Relaxed structures: I

Hydrostatic pressure was applied to I. The atoms and the lattice relaxed at each pressure.

I (I4/mmm), unstable to distortion according to a learned potential, relaxed in r2SCAN+D3(BJ) (VASP):
{"group": "I4/mmm", "cell": {"a": 3.212, "c": 7.458}, "sites": [["I", "2a", 0, 0, 0]]}

I (I4/mmm), unstable to distortion according to a learned potential, relaxed in rev-vdW-DF2 (VASP):
{"group": "I4/mmm", "cell": {"a": 3.223, "c": 7.302}, "sites": [["I", "2a", 0, 0, 0]]}

I (I4/mmm), unstable to distortion according to a learned potential, relaxed in PBEsol+D3(BJ) (GPAW):
{"group": "I4/mmm", "cell": {"a": 3.15, "c": 6.922}, "sites": [["I", "2a", 0, 0, 0]]}

I (I4/mmm), unstable to distortion according to a learned potential, relaxed in LDA (SIESTA) (doubtful: it relaxed to a cell whose proportions differ from the given one's by over 8%):
{"group": "I4/mmm", "cell": {"a": 3.176, "c": 6.706}, "sites": [["I", "2a", 0, 0, 0]]}

I (I4/mmm), at 2 GPa, relaxed in r2SCAN+D3(BJ) (VASP):
{"group": "I4/mmm", "cell": {"a": 3.171, "c": 6.969}, "sites": [["I", "2a", 0, 0, 0]]}

I (I4/mmm), at 2 GPa, relaxed in rev-vdW-DF2 (VASP):
{"group": "I4/mmm", "cell": {"a": 3.18, "c": 6.853}, "sites": [["I", "2a", 0, 0, 0]]}

I (I4/mmm), at 2 GPa, relaxed in PBEsol+D3(BJ) (GPAW):
{"group": "I4/mmm", "cell": {"a": 3.116, "c": 6.582}, "sites": [["I", "2a", 0, 0, 0]]}

I (I4/mmm), at 2 GPa, relaxed in HSE06+D3(BJ) (VASP):
{"group": "I4/mmm", "cell": {"a": 3.11, "c": 6.627}, "sites": [["I", "2a", 0, 0, 0]]}

I (I4/mmm), at 2 GPa, relaxed in LDA (SIESTA):
{"group": "I4/mmm", "cell": {"a": 3.146, "c": 6.461}, "sites": [["I", "2a", 0, 0, 0]]}

I (I4/mmm), at 4 GPa, relaxed in r2SCAN+D3(BJ) (VASP):
{"group": "I4/mmm", "cell": {"a": 3.139, "c": 6.702}, "sites": [["I", "2a", 0, 0, 0]]}

I (I4/mmm), at 4 GPa, relaxed in rev-vdW-DF2 (VASP):
{"group": "I4/mmm", "cell": {"a": 3.147, "c": 6.599}, "sites": [["I", "2a", 0, 0, 0]]}

I (I4/mmm), at 4 GPa, relaxed in PBEsol+D3(BJ) (GPAW):
{"group": "I4/mmm", "cell": {"a": 3.088, "c": 6.374}, "sites": [["I", "2a", 0, 0, 0]]}

I (I4/mmm), at 4 GPa, relaxed in HSE06+D3(BJ) (VASP):
{"group": "I4/mmm", "cell": {"a": 3.082, "c": 6.401}, "sites": [["I", "2a", 0, 0, 0]]}

I (I4/mmm), at 4 GPa, relaxed in LDA (SIESTA):
{"group": "I4/mmm", "cell": {"a": 3.12, "c": 6.297}, "sites": [["I", "2a", 0, 0, 0]]}

I (I4/mmm), at 6 GPa, relaxed in r2SCAN+D3(BJ) (VASP):
{"group": "I4/mmm", "cell": {"a": 3.112, "c": 6.516}, "sites": [["I", "2a", 0, 0, 0]]}

I (I4/mmm), at 6 GPa, relaxed in rev-vdW-DF2 (VASP):
{"group": "I4/mmm", "cell": {"a": 3.119, "c": 6.421}, "sites": [["I", "2a", 0, 0, 0]]}

I (I4/mmm), at 6 GPa, relaxed in PBEsol+D3(BJ) (GPAW):
{"group": "I4/mmm", "cell": {"a": 3.065, "c": 6.22}, "sites": [["I", "2a", 0, 0, 0]]}

I (I4/mmm), at 6 GPa, relaxed in HSE06+D3(BJ) (VASP):
{"group": "I4/mmm", "cell": {"a": 3.059, "c": 6.238}, "sites": [["I", "2a", 0, 0, 0]]}

I (I4/mmm), at 6 GPa, relaxed in LDA (SIESTA):
{"group": "I4/mmm", "cell": {"a": 3.098, "c": 6.165}, "sites": [["I", "2a", 0, 0, 0]]}
